Relaxed structures: Mg5Rh6Si

Films of Mg5Rh6Si with (010) faces were cut to different thicknesses. Each has the bulk's composition, and bare surfaces. Indices refer to the conventional cell of the ordered crystal (Cmmm). The in-plane lattice was held at the bulk's, and all atoms relaxed.

Mg5Rh6Si (Cmmm), relaxed in PBEsol (GPAW):
{"group": "Cmmm", "cell": {"a": 4.313, "b": 12.918, "c": 6.128}, "sites": [["Mg", "2a", 0, 0, 0], ["Mg", "4i", 0, 0.3321, 0], ["Mg", "4j", 0, 0.3278, 0.5], ["Rh", "4l", 0, 0.5, 0.2691], ["Rh", "8n", 0, 0.1577, 0.2595], ["Si", "2d", 0, 0, 0.5]]}

The (010) surface of Mg5Rh6Si (Cmmm), 6.4 Å film, relaxed in r2SCAN (VASP):
12
Lattice="6.1201 0 0 0 4.3132 0 0 0 17.4392" pbc="T T F"
Mg 3.06 0 6.314
Mg 0 0 6.552
Rh 1.64 2.157 6.786
Rh 4.48 2.157 6.786
Rh 1.671 0 8.72
Rh 4.449 0 8.72
Mg 0 2.157 8.72
Si 3.06 2.157 8.72
Rh 1.64 2.157 10.653
Rh 4.48 2.157 10.653
Mg 0 0 10.887
Mg 3.06 0 11.126

The (010) surface of Mg5Rh6Si (Cmmm), 6.4 Å film, relaxed in PBEsol (GPAW):
12
Lattice="6.1279 0 0 0 4.3133 0 0 0 17.4392" pbc="T T F"
Mg 3.064 0 6.271
Mg 0 0 6.543
Rh 1.648 2.157 6.792
Rh 4.48 2.157 6.792
Rh 1.684 0 8.72
Rh 4.444 0 8.72
Mg 0 2.157 8.72
Si 3.064 2.157 8.72
Rh 1.648 2.157 10.647
Rh 4.48 2.157 10.647
Mg 0 0 10.896
Mg 3.064 0 11.168

The (010) surface of Mg5Rh6Si (Cmmm), 12.9 Å film, relaxed in r2SCAN (VASP):
24
Lattice="6.1201 0 0 0 4.3132 0 0 0 23.8835" pbc="T T F"
Mg 3.06 0 6.286
Mg 0 0 6.524
Rh 1.654 2.157 6.804
Rh 4.467 2.157 6.804
Rh 1.656 0 8.685
Rh 4.464 0 8.685
Mg 0 2.157 8.752
Si 3.06 2.157 8.789
Rh 1.583 2.157 10.78
Rh 4.537 2.157 10.78
Mg 0 0 10.856
Mg 3.06 0 10.911
Mg 0 2.157 13.028
Mg 3.06 2.157 12.972
Rh 1.583 0 13.103
Rh 4.537 0 13.103
Mg 0 0 15.132
Si 3.06 0 15.095
Rh 1.656 2.157 15.198
Rh 4.464 2.157 15.198
Rh 1.654 0 17.079
Rh 4.467 0 17.079
Mg 0 2.157 17.359
Mg 3.06 2.157 17.598

The (010) surface of Mg5Rh6Si (Cmmm), 12.9 Å film, relaxed in PBEsol (GPAW):
24
Lattice="6.1279 0 0 0 4.3133 0 0 0 23.8835" pbc="T T F"
Mg 3.064 0 6.235
Mg 0 0 6.505
Rh 1.669 2.157 6.818
Rh 4.459 2.157 6.818
Rh 1.664 0 8.671
Rh 4.463 0 8.671
Mg 0 2.157 8.755
Si 3.064 2.157 8.808
Mg 0 0 10.847
Rh 1.583 2.157 10.784
Rh 4.544 2.157 10.784
Mg 3.064 0 10.911
Mg 0 2.157 13.036
Mg 3.064 2.157 12.972
Rh 1.583 0 13.1
Rh 4.544 0 13.1
Mg 0 0 15.129
Si 3.064 0 15.076
Rh 1.664 2.157 15.213
Rh 4.463 2.157 15.213
Rh 1.669 0 17.065
Rh 4.459 0 17.065
Mg 0 2.157 17.379
Mg 3.064 2.157 17.648

The (010) surface of Mg5Rh6Si (Cmmm), 19.3 Å film, relaxed in r2SCAN (VASP):
36
Lattice="6.1201 0 0 0 4.3132 0 0 0 30.3278" pbc="T T F"
Mg 3.06 0 6.277
Mg 0 0 6.513
Rh 1.657 2.157 6.795
Rh 4.463 2.157 6.795
Rh 1.654 0 8.677
Rh 4.466 0 8.677
Mg 0 2.157 8.74
Si 3.06 2.157 8.779
Rh 1.585 2.157 10.764
Rh 4.535 2.157 10.764
Mg 0 0 10.86
Mg 3.06 0 10.91
Mg 0 2.157 13.008
Mg 3.06 2.157 12.952
Rh 1.59 0 13.113
Rh 4.53 0 13.113
Mg 0 0 15.164
Si 3.06 0 15.164
Rh 1.645 2.157 15.164
Rh 4.475 2.157 15.164
Rh 1.59 0 17.215
Rh 4.53 0 17.215
Mg 0 2.157 17.319
Mg 3.06 2.157 17.375
Mg 3.06 0 19.418
Mg 0 0 19.468
Rh 1.585 2.157 19.564
Rh 4.535 2.157 19.564
Si 3.06 2.157 21.548
Mg 0 2.157 21.588
Rh 1.654 0 21.651
Rh 4.466 0 21.651
Rh 1.657 2.157 23.533
Rh 4.463 2.157 23.533
Mg 0 0 23.815
Mg 3.06 0 24.051

The (010) surface of Mg5Rh6Si (Cmmm), 19.3 Å film, relaxed in PBEsol (GPAW):
36
Lattice="6.1279 0 0 0 4.3133 0 0 0 30.3278" pbc="T T F"
Mg 3.064 0 6.229
Mg 0 0 6.496
Rh 1.673 2.157 6.808
Rh 4.455 2.157 6.808
Rh 1.662 0 8.665
Rh 4.466 0 8.665
Mg 0 2.157 8.742
Si 3.064 2.157 8.796
Rh 1.585 2.157 10.765
Rh 4.543 2.157 10.765
Mg 0 0 10.855
Mg 3.064 0 10.912
Mg 3.064 2.157 12.946
Mg 0 2.157 13.009
Rh 1.592 0 13.116
Rh 4.536 0 13.116
Mg 0 0 15.164
Si 3.064 0 15.164
Rh 1.652 2.157 15.164
Rh 4.476 2.157 15.164
Rh 1.592 0 17.212
Rh 4.536 0 17.212
Mg 0 2.157 17.319
Mg 3.064 2.157 17.381
Mg 3.064 0 19.416
Mg 0 0 19.473
Rh 1.585 2.157 19.563
Rh 4.543 2.157 19.563
Si 3.064 2.157 21.532
Mg 0 2.157 21.586
Rh 1.662 0 21.663
Rh 4.466 0 21.663
Rh 1.673 2.157 23.519
Rh 4.455 2.157 23.519
Mg 0 0 23.831
Mg 3.064 0 24.099
